Computed properties of CuTaSe3 (Amm2)

This crystal was modelled from NaTaS3 (Amm2; itself made from KNbO3 by substitution) by replacing Na by Cu, then replacing S by Se.

How was it computed?
The geometry is from PBEsol (GPAW, 550 eV cutoff) under symmetry constraints. Values from the machine-learned potential PET-OMAD-S follow a separate relaxation.

Computing times, on virtual CPUs of a shared server
Method | k-points | One run
PBEsol (GPAW) | 10×8×8 | 2.1 min on 2 CPUs
r2SCAN (VASP) | 10×8×8 | not given
PET-OMAD-S | n/a | under 1 s on 1 CPU
One run is the wall time to compute the 5-atom cell from scratch, at fixed geometry with those k-points, plus any analysis of its bands, orbitals and charges, which differs between methods.

A machine-learned potential finds that this structure, once disturbed, distorts and gains at least 198 meV per atom. The density of states is a broadened average over interpolated bands, and can be 20% or more from the value at the Fermi level itself.

Where are the atoms?
The crystal is orthorhombic (Amm2). Its primitive cell in fractional coordinates:
a, b, c = 3.921, 5.13, 5.13 Å; α, β, γ = 104.8°, 90°, 90°
Cu 0.5 0.6057 0.6057
Se 0 0.4612 0.8386
Se 0 0.8386 0.4612
Se 0.5 0.2201 0.2201
Ta 0 0.9825 0.9825

What does the calculation predict?
Property | PBEsol | PET-OMAD-S
Formation energy (eV/atom) | −0.267 | −0.270
Volume per atom (Å³) | 19.95 | 19.78
Bulk modulus (GPa) | n/a | 73
Density of states at E_F (states/eV per atom) | 0.49 | n/a

It has no band gap in PBEsol, and the states at the Fermi level are mainly Ta d and Se p.

What is known of its stability?
At 0 K, PET-OMAD-S finds it unstable, with imaginary vibration in a supercell of 80 atoms (down to 27i cm⁻¹).